Relaxed structures: Li2CdGeSe2Te2

Biaxial strain was applied to Li2CdGeSe2Te2 in the (010) plane. Positive strain is tensile. Indices refer to the conventional cell of the ordered crystal (Fmm2). The atoms and the rest of the lattice relaxed, so that the only stress is the imposed one.

Li2CdGeSe2Te2 (Fmm2), relaxed in HSE06 (our DFT code) (doubtful: two programs disagree under PBEsol):
{"group": "Fmm2", "cell": {"a": 8.398, "b": 8.72, "c": 12.103}, "sites": [["Cd", "4a", 0, 0, 0.7697], ["Ge", "4a", 0, 0, 0.2686], ["Li", "8b", 0.25, 0.25, 0.4947], ["Se", "8d", 0.2248, 0, 0.3899], ["Te", "8c", 0, 0.2326, 0.1379]]}

Li2CdGeSe2Te2 (Fmm2), relaxed in LDA (GPAW):
{"group": "Fmm2", "cell": {"a": 8.214, "b": 8.57, "c": 11.762}, "sites": [["Cd", "4a", 0, 0, 0.2287], ["Ge", "4a", 0, 0, 0.7327], ["Li", "8b", 0.25, 0.25, 0.0064], ["Se", "8d", 0.2277, 0, 0.6069], ["Te", "8c", 0, 0.2365, 0.8644]]}

Li2CdGeSe2Te2 (Fmm2), relaxed in PBEsol+D3 (SIESTA):
{"group": "Fmm2", "cell": {"a": 8.314, "b": 8.72, "c": 11.609}, "sites": [["Cd", "4a", 0, 0, 0.2255], ["Ge", "4a", 0, 0, 0.7342], ["Li", "8b", 0.25, 0.25, 0.0086], ["Se", "8d", 0.2268, 0, 0.6033], ["Te", "8c", 0, 0.2383, 0.8667]]}

Li2CdGeSe2Te2 (Fmm2), -1% biaxial strain in the (010) plane, relaxed in HSE06 (our DFT code):
{"group": "Fmm2", "cell": {"a": 8.314, "b": 8.773, "c": 11.982}, "sites": [["Cd", "4a", 0, 0, 0.2309], ["Ge", "4a", 0, 0, 0.7314], ["Li", "8b", 0.25, 0.25, 0.0066], ["Se", "8d", 0.2255, 0, 0.6084], ["Te", "8c", 0, 0.2322, 0.8622]]}

Li2CdGeSe2Te2 (Fmm2), -1% biaxial strain in the (010) plane, relaxed in PBEsol (our DFT code):
{"group": "Fmm2", "cell": {"a": 8.237, "b": 8.743, "c": 11.806}, "sites": [["Cd", "4a", 0, 0, 0.7704], ["Ge", "4a", 0, 0, 0.2678], ["Li", "8b", 0.25, 0.25, 0.4919], ["Se", "8d", 0.227, 0, 0.3943], ["Te", "8c", 0, 0.2347, 0.1363]]}

Li2CdGeSe2Te2 (Fmm2), -1% biaxial strain in the (010) plane, relaxed in r2SCAN (our DFT code):
{"group": "Fmm2", "cell": {"a": 8.329, "b": 8.781, "c": 11.959}, "sites": [["Cd", "4a", 0, 0, 0.2304], ["Ge", "4a", 0, 0, 0.7315], ["Li", "8b", 0.25, 0.25, 0.007], ["Se", "8d", 0.2255, 0, 0.608], ["Te", "8c", 0, 0.2327, 0.8625]]}

Li2CdGeSe2Te2 (Fmm2), -1% biaxial strain in the (010) plane, relaxed in LDA (GPAW):
{"group": "Fmm2", "cell": {"a": 8.132, "b": 8.632, "c": 11.645}, "sites": [["Cd", "4a", 0, 0, 0.2295], ["Ge", "4a", 0, 0, 0.7327], ["Li", "8b", 0.25, 0.25, 0.008], ["Se", "8d", 0.2283, 0, 0.6049], ["Te", "8c", 0, 0.2361, 0.8643]]}

Li2CdGeSe2Te2 (Fmm2), +1% biaxial strain in the (010) plane, relaxed in HSE06 (our DFT code):
{"group": "Fmm2", "cell": {"a": 8.482, "b": 8.672, "c": 12.224}, "sites": [["Cd", "4a", 0, 0, 0.7702], ["Ge", "4a", 0, 0, 0.2688], ["Li", "8b", 0.25, 0.25, 0.4958], ["Se", "8d", 0.2241, 0, 0.3882], ["Te", "8c", 0, 0.2329, 0.1381]]}

Li2CdGeSe2Te2 (Fmm2), +1% biaxial strain in the (010) plane, relaxed in PBEsol (our DFT code):
{"group": "Fmm2", "cell": {"a": 8.403, "b": 8.627, "c": 12.045}, "sites": [["Cd", "4a", 0, 0, 0.2282], ["Ge", "4a", 0, 0, 0.7321], ["Li", "8b", 0.25, 0.25, 0.0052], ["Se", "8d", 0.2258, 0, 0.6094], ["Te", "8c", 0, 0.2355, 0.8636]]}

Li2CdGeSe2Te2 (Fmm2), +1% biaxial strain in the (010) plane, relaxed in r2SCAN (our DFT code):
{"group": "Fmm2", "cell": {"a": 8.497, "b": 8.675, "c": 12.201}, "sites": [["Cd", "4a", 0, 0, 0.229], ["Ge", "4a", 0, 0, 0.7314], ["Li", "8b", 0.25, 0.25, 0.0045], ["Se", "8d", 0.224, 0, 0.6114], ["Te", "8c", 0, 0.2336, 0.8622]]}

Li2CdGeSe2Te2 (Fmm2), +1% biaxial strain in the (010) plane, relaxed in LDA (GPAW):
{"group": "Fmm2", "cell": {"a": 8.296, "b": 8.513, "c": 11.88}, "sites": [["Cd", "4a", 0, 0, 0.228], ["Ge", "4a", 0, 0, 0.7326], ["Li", "8b", 0.25, 0.25, 0.005], ["Se", "8d", 0.2271, 0, 0.6088], ["Te", "8c", 0, 0.2369, 0.8643]]}

Li2CdGeSe2Te2 (Fmm2), +2% biaxial strain in the (010) plane, relaxed in HSE06 (our DFT code) (doubtful: two programs disagree under PBEsol):
{"group": "Fmm2", "cell": {"a": 8.566, "b": 8.627, "c": 12.345}, "sites": [["Cd", "4a", 0, 0, 0.7705], ["Ge", "4a", 0, 0, 0.269], ["Li", "8b", 0.25, 0.25, 0.4967], ["Se", "8d", 0.2233, 0, 0.3867], ["Te", "8c", 0, 0.2331, 0.1384]]}

Li2CdGeSe2Te2 (Fmm2), +2% biaxial strain in the (010) plane, relaxed in PBEsol (our DFT code) (doubtful: two programs disagree under PBEsol):
{"group": "Fmm2", "cell": {"a": 8.486, "b": 8.577, "c": 12.164}, "sites": [["Cd", "4a", 0, 0, 0.2278], ["Ge", "4a", 0, 0, 0.7319], ["Li", "8b", 0.25, 0.25, 0.004], ["Se", "8d", 0.2252, 0, 0.6112], ["Te", "8c", 0, 0.2358, 0.8634]]}

Li2CdGeSe2Te2 (Fmm2), +2% biaxial strain in the (010) plane, relaxed in r2SCAN (our DFT code) (doubtful: two programs disagree under PBEsol):
{"group": "Fmm2", "cell": {"a": 8.581, "b": 8.628, "c": 12.322}, "sites": [["Cd", "4a", 0, 0, 0.2285], ["Ge", "4a", 0, 0, 0.7312], ["Li", "8b", 0.25, 0.25, 0.0036], ["Se", "8d", 0.2232, 0, 0.613], ["Te", "8c", 0, 0.2339, 0.862]]}

Li2CdGeSe2Te2 (Fmm2), +2% biaxial strain in the (010) plane, relaxed in LDA (GPAW):
{"group": "Fmm2", "cell": {"a": 8.378, "b": 8.46, "c": 11.998}, "sites": [["Cd", "4a", 0, 0, 0.2275], ["Ge", "4a", 0, 0, 0.7325], ["Li", "8b", 0.25, 0.25, 0.0037], ["Se", "8d", 0.2265, 0, 0.6105], ["Te", "8c", 0, 0.2373, 0.8642]]}

Li2CdGeSe2Te2 (Fmm2), +2% biaxial strain in the (010) plane, relaxed in PBEsol+D3 (SIESTA):
{"group": "Fmm2", "cell": {"a": 8.477, "b": 8.578, "c": 11.855}, "sites": [["Cd", "4a", 0, 0, 0.2234], ["Ge", "4a", 0, 0, 0.7344], ["Li", "8b", 0.25, 0.25, 0.005], ["Se", "8d", 0.2256, 0, 0.6074], ["Te", "8c", 0, 0.2397, 0.8671]]}

Li2CdGeSe2Te2 (Fmm2), +2% biaxial strain in the (010) plane, other dimensions held, relaxed in HSE06 (our DFT code):
{"group": "Fmm2", "cell": {"a": 8.566, "b": 8.72, "c": 12.345}, "sites": [["Cd", "4a", 0, 0, 0.7695], ["Ge", "4a", 0, 0, 0.2692], ["Li", "8b", 0.25, 0.25, 0.4961], ["Se", "8d", 0.2236, 0, 0.3868], ["Te", "8c", 0, 0.2323, 0.1393]]}

Li2CdGeSe2Te2 (Fmm2), +2% biaxial strain in the (010) plane, other dimensions held, relaxed in PBEsol (our DFT code):
{"group": "Fmm2", "cell": {"a": 8.486, "b": 8.683, "c": 12.164}, "sites": [["Cd", "4a", 0, 0, 0.229], ["Ge", "4a", 0, 0, 0.7317], ["Li", "8b", 0.25, 0.25, 0.0048], ["Se", "8d", 0.2255, 0, 0.6109], ["Te", "8c", 0, 0.2349, 0.8624]]}

Li2CdGeSe2Te2 (Fmm2), +2% biaxial strain in the (010) plane, other dimensions held, relaxed in r2SCAN (our DFT code):
{"group": "Fmm2", "cell": {"a": 8.581, "b": 8.726, "c": 12.322}, "sites": [["Cd", "4a", 0, 0, 0.2297], ["Ge", "4a", 0, 0, 0.7309], ["Li", "8b", 0.25, 0.25, 0.0042], ["Se", "8d", 0.2236, 0, 0.6128], ["Te", "8c", 0, 0.233, 0.8611]]}

Li2CdGeSe2Te2 (Fmm2), +2% biaxial strain in the (010) plane, other dimensions held, relaxed in LDA (GPAW):
{"group": "Fmm2", "cell": {"a": 8.378, "b": 8.57, "c": 11.998}, "sites": [["Cd", "4a", 0, 0, 0.2287], ["Ge", "4a", 0, 0, 0.7322], ["Li", "8b", 0.25, 0.25, 0.0046], ["Se", "8d", 0.2269, 0, 0.6102], ["Te", "8c", 0, 0.2363, 0.8631]]}
